Crystal record: GeInSbTe4 (R3m)

GeInSbTe4 was modelled from GeBiSbTe4 (R3m; itself made from GeSb2Te4 by substitution) by replacing Bi by In.

The DFT code relaxed the cell in rVV10, with the DFT code's soft PAW datasets, plane waves to 420 eV, Gaussian smearing of 0.1 eV.

Computing times, on virtual CPUs of a shared Intel Xeon (Granite Rapids) server
Method | k-points | One run
rVV10 | 10×10×10 | 4.6 min on 2 CPUs
r2SCAN | 10×10×10 | 2.9 min on 2 CPUs
One run is the wall time to compute the 7-atom cell from scratch, at fixed geometry with those k-points, plus any analysis of its bands, orbitals and charges, which differs between methods.

The density of states is a broadened average over interpolated bands, and can be 20% or more from the value at the Fermi level itself. The geometry comes from the rVV10 functional, which tends to make lattice constants too large, by up to about 3%.

The crystal is trigonal (R3m). Its primitive cell in POSCAR format:
GeInSbTe4
1.0
4.3041 0 0
-2.1521 -3.7275 0
0 2.485 -13.7659
Ge Sb Te In
1 1 4 1
Direct
0.0007 0.0013 0.002
0.8598 0.7195 0.5793
0.5702 0.1404 0.7106
0.4363 0.8726 0.3089
0.704 0.408 0.112
0.2882 0.5763 0.8645
0.1409 0.2818 0.4227

Formation energy (eV/atom): rVV10 gives −0.037
Volume per atom (Å³): rVV10 gives 31.55
Density of states at E_F (states/eV per atom): rVV10 gives 0.64

It has no band gap in rVV10, and the states at the Fermi level are mainly Te p. With 13×13×13 k-points in place of 10×10×10, rVV10 gives a density of states at E_F of 0.55 states/eV per atom.